Relaxed structures: WMoSi4

Films of WMoSi4 with (100) faces were cut to different thicknesses. Each has the bulk's composition, and bare surfaces. Indices refer to the conventional cell of the ordered crystal (C2/m). On the tetragonal axes of the simpler crystal in which Mo and W aren't told apart, (100) is of the type {103}. The in-plane lattice was held at the bulk's, and all atoms relaxed.

WMoSi4 (C2/m), relaxed in PBE:
{"group": "C2/m", "cell": {"a": 8.504, "b": 3.224, "c": 12.466, "beta": 106.87}, "sites": [["Mo", "4i", 0.1247, 0.5, 0.6247], ["Si", "4i", 0.1237, 0.5, 0.9583], ["Si", "4i", 0.124, 0, 0.4591], ["Si", "4i", 0.1253, 0, 0.7906], ["Si", "4i", 0.127, 0.5, 0.292], ["W", "4i", 0.1253, 0, 0.1253]]}

The (100) surface of WMoSi4 (C2/m), 4.1 Å film, relaxed in PBE:
12
Lattice="12.4665 0 0 0 3.2239 0 0 0 15.0674" pbc="T T F"
Si 0.463 0 6.372
Si 6.659 1.612 6.494
Si 10.71 1.612 6.49
Si 4.495 0 6.627
Mo 8.701 0 6.654
W 2.464 1.612 6.766
W 0.004 1.612 8.301
Mo 6.233 0 8.414
Si 10.439 0 8.44
Si 4.224 1.612 8.578
Si 8.275 1.612 8.573
Si 2.005 0 8.695

The (100) surface of WMoSi4 (C2/m), 8.1 Å film, relaxed in PBE:
24
Lattice="12.4665 0 0 0 3.2239 0 0 0 19.1362" pbc="T T F"
Si 0.437 0 6.451
Si 4.479 0 6.549
Si 6.679 1.612 6.483
Mo 8.719 0 6.624
W 2.488 1.612 6.646
Si 10.694 1.612 6.554
Mo 6.199 0 8.519
Si 10.36 0 8.548
Si 8.3 1.612 8.538
W 12.45 1.612 8.492
Si 2.081 0 8.554
Si 4.149 1.612 8.559
W 3.719 0 10.644
Si 7.868 0 10.598
Si 12.02 0 10.577
Si 1.621 1.612 10.582
Si 5.808 1.612 10.588
Mo 9.969 1.612 10.617
W 1.214 0 12.49
Mo 7.449 1.612 12.512
Si 5.474 0 12.583
Si 11.689 1.612 12.588
Si 9.49 0 12.653
Si 3.265 1.612 12.685

The (100) surface of WMoSi4 (C2/m), 12.2 Å film, relaxed in PBE:
36
Lattice="12.4665 0 0 0 3.2239 0 0 0 23.2051" pbc="T T F"
Si 0.424 0 6.463
Si 4.46 0 6.548
Si 6.675 1.612 6.469
Mo 8.712 0 6.615
W 2.479 1.612 6.632
Si 10.684 1.612 6.561
Si 2.054 0 8.545
Mo 6.18 0 8.528
Si 10.338 0 8.545
Si 4.126 1.612 8.542
Si 8.277 1.612 8.525
W 12.423 1.612 8.52
W 3.707 0 10.609
Si 7.868 0 10.584
Si 11.999 0 10.575
Si 1.618 1.612 10.589
Si 5.79 1.612 10.563
Mo 9.939 1.612 10.601
W 1.229 0 12.596
Si 5.404 0 12.63
Si 9.535 0 12.622
Si 3.318 1.612 12.616
Mo 7.463 1.612 12.604
Si 11.612 1.612 12.642
Si 2.882 0 14.66
Si 7.065 0 14.66
Mo 11.222 0 14.677
Si 0.81 1.612 14.663
W 4.98 1.612 14.685
Si 9.125 1.612 14.68
Mo 8.691 0 16.59
W 2.457 1.612 16.573
Si 6.719 1.612 16.644
Si 0.476 0 16.657
Si 4.512 0 16.742
Si 10.727 1.612 16.736
